Relaxed structures: MgHg3Zn2O6

In MgHg3Zn2O6, one Zn atom in 6 (site 2 of 2) was replaced by Al, Mn or Ga. All runs used one cell of 36 atoms, in which the atoms and the lattice relaxed.

Al substituting for Zn (site 2 of 2) in MgHg3Zn2O6 (P3m1), 1 in 6, relaxed in rVV10:
{"group": "P31m", "cell": {"a": 5.854, "c": 18.008}, "sites": [["Al", "1a", 0, 0, 0.6608], ["Hg", "1a", 0, 0, 0.026], ["Hg", "2b", "1/3", "2/3", 0.0225], ["Hg", "3c", 0, 0.3265, 0.8358], ["Hg", "3c", 0, 0.3309, 0.4995], ["Mg", "1a", 0, 0, 0.3245], ["Mg", "2b", "1/3", "2/3", 0.3262], ["O", "1a", 0, 0, 0.1519], ["O", "1a", 0, 0, 0.4332], ["O", "1a", 0, 0, 0.7579], ["O", "2b", "1/3", "2/3", 0.1498], ["O", "2b", "1/3", "2/3", 0.4356], ["O", "2b", "1/3", "2/3", 0.7689], ["O", "3c", 0, 0.3017, 0.6293], ["O", "3c", 0, 0.3288, 0.9561], ["O", "3c", 0, 0.3346, 0.2941], ["Zn", "2b", "1/3", "2/3", 0.663], ["Zn", "3c", 0, 0.3354, 0.1837]]}

Mn substituting for Zn (site 2 of 2) in MgHg3Zn2O6 (P3m1), 1 in 6, spin-polarized, relaxed in rVV10:
{"group": "P31m", "cell": {"a": 5.894, "c": 17.955}, "sites": [["Hg", "1a", 0, 0, 0.0274], ["Hg", "2b", "1/3", "2/3", 0.0222], ["Hg", "3c", 0, 0.3302, 0.8363], ["Hg", "3c", 0, 0.3335, 0.4989], ["Mg", "1a", 0, 0, 0.3251], ["Mg", "2b", "1/3", "2/3", 0.3258], ["Mn", "1a", 0, 0, 0.6564], ["O", "1a", 0, 0, 0.1531], ["O", "1a", 0, 0, 0.4347], ["O", "1a", 0, 0, 0.7536], ["O", "2b", "1/3", "2/3", 0.1504], ["O", "2b", "1/3", "2/3", 0.4353], ["O", "2b", "1/3", "2/3", 0.7705], ["O", "3c", 0, 0.3257, 0.9569], ["O", "3c", 0, 0.3273, 0.6287], ["O", "3c", 0, 0.3341, 0.2944], ["Zn", "2b", "1/3", "2/3", 0.663], ["Zn", "3c", 0, 0.3359, 0.1839]]}

Ga substituting for Zn (site 2 of 2) in MgHg3Zn2O6 (P3m1), 1 in 6, relaxed in rVV10:
{"group": "P31m", "cell": {"a": 5.878, "c": 18.02}, "sites": [["Ga", "1a", 0, 0, 0.662], ["Hg", "1a", 0, 0, 0.0257], ["Hg", "2b", "1/3", "2/3", 0.0233], ["Hg", "3c", 0, 0.3317, 0.498], ["Hg", "3c", 0, 0.3347, 0.8369], ["Mg", "1a", 0, 0, 0.3243], ["Mg", "2b", "1/3", "2/3", 0.3254], ["O", "1a", 0, 0, 0.1519], ["O", "1a", 0, 0, 0.4331], ["O", "1a", 0, 0, 0.7639], ["O", "2b", "1/3", "2/3", 0.1505], ["O", "2b", "1/3", "2/3", 0.4347], ["O", "2b", "1/3", "2/3", 0.7685], ["O", "3c", 0, 0.3153, 0.6276], ["O", "3c", 0, 0.33, 0.9572], ["O", "3c", 0, 0.3342, 0.2939], ["Zn", "2b", "1/3", "2/3", 0.6625], ["Zn", "3c", 0, 0.3347, 0.1836]]}
